Relaxed structures: MgBeCd4Se2Te4

A uniaxial stress strained MgBeCd4Se2Te4 along [010]. Positive strain is tensile. Indices refer to the conventional cell of the ordered crystal (C2). The atoms and the rest of the lattice relaxed, so that the only stress is the imposed one.

MgBeCd4Se2Te4 (C2), relaxed in r2SCAN (our DFT code):
{"group": "C2", "cell": {"a": 6.247, "b": 18.574, "c": 6.256, "beta": 90.64}, "sites": [["Be", "2b", 0, 0.1755, 0.5], ["Cd", "2a", 0, 0.0078, 0], ["Cd", "2a", 0, 0.3173, 0], ["Cd", "2b", 0, 0.5032, 0.5], ["Cd", "2b", 0, 0.82, 0.5], ["Mg", "2a", 0, 0.6758, 0], ["Se", "4c", 0.2277, 0.2381, 0.726], ["Te", "4c", 0.2322, 0.0995, 0.2722], ["Te", "4c", 0.2485, 0.9126, 0.7568]]}

MgBeCd4Se2Te4 (C2), relaxed in BEEF-vdW (VASP):
{"group": "C2", "cell": {"a": 6.33, "b": 18.929, "c": 6.337, "beta": 90.72}, "sites": [["Be", "2b", 0, 0.1757, 0.5], ["Cd", "2a", 0, 0.0083, 0], ["Cd", "2a", 0, 0.3171, 0], ["Cd", "2b", 0, 0.5038, 0.5], ["Cd", "2b", 0, 0.82, 0.5], ["Mg", "2a", 0, 0.6744, 0], ["Se", "4c", 0.2275, 0.2369, 0.7257], ["Te", "4c", 0.231, 0.1005, 0.2733], ["Te", "4c", 0.2487, 0.9129, 0.7571]]}

MgBeCd4Se2Te4 (C2), -1% uniaxial strain along [010], relaxed in r2SCAN (our DFT code):
{"group": "C2", "cell": {"a": 6.271, "b": 18.389, "c": 6.28, "beta": 90.64}, "sites": [["Be", "2b", 0, 0.1756, 0.5], ["Cd", "2a", 0, 0.0079, 0], ["Cd", "2a", 0, 0.317, 0], ["Cd", "2b", 0, 0.5032, 0.5], ["Cd", "2b", 0, 0.8198, 0.5], ["Mg", "2a", 0, 0.676, 0], ["Se", "4c", 0.2277, 0.2379, 0.7259], ["Te", "4c", 0.2324, 0.0997, 0.2722], ["Te", "4c", 0.2485, 0.9126, 0.757]]}

MgBeCd4Se2Te4 (C2), -1% uniaxial strain along [010], relaxed in PBEsol (our DFT code):
{"group": "C2", "cell": {"a": 6.228, "b": 18.139, "c": 6.24, "beta": 90.51}, "sites": [["Be", "2b", 0, 0.1755, 0.5], ["Cd", "2a", 0, 0.0081, 0], ["Cd", "2a", 0, 0.3169, 0], ["Cd", "2b", 0, 0.5029, 0.5], ["Cd", "2b", 0, 0.8201, 0.5], ["Mg", "2a", 0, 0.6765, 0], ["Se", "4c", 0.2265, 0.2379, 0.7244], ["Te", "4c", 0.2315, 0.0995, 0.2736], ["Te", "4c", 0.2485, 0.9126, 0.7576]]}

MgBeCd4Se2Te4 (C2), -1% uniaxial strain along [010], relaxed in BEEF-vdW (VASP):
{"group": "C2", "cell": {"a": 6.354, "b": 18.739, "c": 6.361, "beta": 90.72}, "sites": [["Be", "2b", 0, 0.1758, 0.5], ["Cd", "2a", 0, 0.0085, 0], ["Cd", "2a", 0, 0.3168, 0], ["Cd", "2b", 0, 0.5038, 0.5], ["Cd", "2b", 0, 0.8199, 0.5], ["Mg", "2a", 0, 0.6746, 0], ["Se", "4c", 0.2276, 0.2367, 0.7257], ["Te", "4c", 0.2311, 0.1007, 0.2733], ["Te", "4c", 0.2488, 0.9129, 0.7572]]}

MgBeCd4Se2Te4 (C2), +1% uniaxial strain along [010], relaxed in r2SCAN (our DFT code):
{"group": "C2", "cell": {"a": 6.224, "b": 18.76, "c": 6.232, "beta": 90.63}, "sites": [["Be", "2b", 0, 0.1755, 0.5], ["Cd", "2a", 0, 0.0076, 0], ["Cd", "2a", 0, 0.3176, 0], ["Cd", "2b", 0, 0.5033, 0.5], ["Cd", "2b", 0, 0.8202, 0.5], ["Mg", "2a", 0, 0.6756, 0], ["Se", "4c", 0.2277, 0.2382, 0.726], ["Te", "4c", 0.232, 0.0993, 0.2722], ["Te", "4c", 0.2486, 0.9127, 0.7567]]}

MgBeCd4Se2Te4 (C2), +1% uniaxial strain along [010], relaxed in PBEsol (our DFT code):
{"group": "C2", "cell": {"a": 6.181, "b": 18.506, "c": 6.192, "beta": 90.51}, "sites": [["Be", "2b", 0, 0.1754, 0.5], ["Cd", "2a", 0, 0.0078, 0], ["Cd", "2a", 0, 0.3174, 0], ["Cd", "2b", 0, 0.5029, 0.5], ["Cd", "2b", 0, 0.8205, 0.5], ["Mg", "2a", 0, 0.676, 0], ["Se", "4c", 0.2266, 0.2383, 0.7244], ["Te", "4c", 0.2312, 0.099, 0.2737], ["Te", "4c", 0.2486, 0.9127, 0.7574]]}

MgBeCd4Se2Te4 (C2), +1% uniaxial strain along [010], relaxed in BEEF-vdW (VASP):
{"group": "C2", "cell": {"a": 6.306, "b": 19.118, "c": 6.313, "beta": 90.71}, "sites": [["Be", "2b", 0, 0.1755, 0.5], ["Cd", "2a", 0, 0.0082, 0], ["Cd", "2a", 0, 0.3174, 0], ["Cd", "2b", 0, 0.5038, 0.5], ["Cd", "2b", 0, 0.8202, 0.5], ["Mg", "2a", 0, 0.6744, 0], ["Se", "4c", 0.2275, 0.237, 0.7257], ["Te", "4c", 0.231, 0.1003, 0.2733], ["Te", "4c", 0.2488, 0.913, 0.757]]}

MgBeCd4Se2Te4 (C2), +2% uniaxial strain along [010], relaxed in r2SCAN (our DFT code):
{"group": "C2", "cell": {"a": 6.201, "b": 18.946, "c": 6.208, "beta": 90.63}, "sites": [["Be", "2b", 0, 0.1754, 0.5], ["Cd", "2a", 0, 0.0074, 0], ["Cd", "2a", 0, 0.3178, 0], ["Cd", "2b", 0, 0.5034, 0.5], ["Cd", "2b", 0, 0.8204, 0.5], ["Mg", "2a", 0, 0.6754, 0], ["Se", "4c", 0.2277, 0.2383, 0.726], ["Te", "4c", 0.2318, 0.0991, 0.2721], ["Te", "4c", 0.2488, 0.9128, 0.7565]]}

MgBeCd4Se2Te4 (C2), +2% uniaxial strain along [010], relaxed in PBEsol (our DFT code):
{"group": "C2", "cell": {"a": 6.158, "b": 18.689, "c": 6.169, "beta": 90.52}, "sites": [["Be", "2b", 0, 0.1753, 0.5], ["Cd", "2a", 0, 0.0076, 0], ["Cd", "2a", 0, 0.3177, 0], ["Cd", "2b", 0, 0.503, 0.5], ["Cd", "2b", 0, 0.8207, 0.5], ["Mg", "2a", 0, 0.6757, 0], ["Se", "4c", 0.2266, 0.2384, 0.7244], ["Te", "4c", 0.231, 0.0988, 0.2738], ["Te", "4c", 0.2486, 0.9128, 0.7573]]}

MgBeCd4Se2Te4 (C2), +2% uniaxial strain along [010], relaxed in BEEF-vdW (VASP):
{"group": "C2", "cell": {"a": 6.283, "b": 19.307, "c": 6.29, "beta": 90.7}, "sites": [["Be", "2b", 0, 0.1754, 0.5], ["Cd", "2a", 0, 0.008, 0], ["Cd", "2a", 0, 0.3175, 0], ["Cd", "2b", 0, 0.5038, 0.5], ["Cd", "2b", 0, 0.8204, 0.5], ["Mg", "2a", 0, 0.6743, 0], ["Se", "4c", 0.2276, 0.2371, 0.7256], ["Te", "4c", 0.2308, 0.1001, 0.2732], ["Te", "4c", 0.249, 0.913, 0.757]]}

MgBeCd4Se2Te4 (C2), +2% uniaxial strain along [010], other dimensions held, relaxed in r2SCAN (our DFT code):
{"group": "C2", "cell": {"a": 6.248, "b": 18.946, "c": 6.256, "beta": 90.64}, "sites": [["Be", "2b", 0, 0.1755, 0.5], ["Cd", "2a", 0, 0.0072, 0], ["Cd", "2a", 0, 0.3179, 0], ["Cd", "2b", 0, 0.5034, 0.5], ["Cd", "2b", 0, 0.8203, 0.5], ["Mg", "2a", 0, 0.6752, 0], ["Se", "4c", 0.2277, 0.2384, 0.7261], ["Te", "4c", 0.2316, 0.099, 0.272], ["Te", "4c", 0.2488, 0.9128, 0.7563]]}

MgBeCd4Se2Te4 (C2), +2% uniaxial strain along [010], other dimensions held, relaxed in PBEsol (our DFT code):
{"group": "C2", "cell": {"a": 6.204, "b": 18.689, "c": 6.216, "beta": 90.51}, "sites": [["Be", "2b", 0, 0.1754, 0.5], ["Cd", "2a", 0, 0.0075, 0], ["Cd", "2a", 0, 0.3178, 0], ["Cd", "2b", 0, 0.5031, 0.5], ["Cd", "2b", 0, 0.8206, 0.5], ["Mg", "2a", 0, 0.6755, 0], ["Se", "4c", 0.2265, 0.2385, 0.7246], ["Te", "4c", 0.2307, 0.0987, 0.2737], ["Te", "4c", 0.2487, 0.9128, 0.757]]}

MgBeCd4Se2Te4 (C2), +2% uniaxial strain along [010], other dimensions held, relaxed in BEEF-vdW (VASP):
{"group": "C2", "cell": {"a": 6.33, "b": 19.307, "c": 6.337, "beta": 90.71}, "sites": [["Be", "2b", 0, 0.1755, 0.5], ["Cd", "2a", 0, 0.0078, 0], ["Cd", "2a", 0, 0.3177, 0], ["Cd", "2b", 0, 0.504, 0.5], ["Cd", "2b", 0, 0.8204, 0.5], ["Mg", "2a", 0, 0.6742, 0], ["Se", "4c", 0.2274, 0.2371, 0.7257], ["Te", "4c", 0.2306, 0.1001, 0.2731], ["Te", "4c", 0.249, 0.913, 0.7567]]}
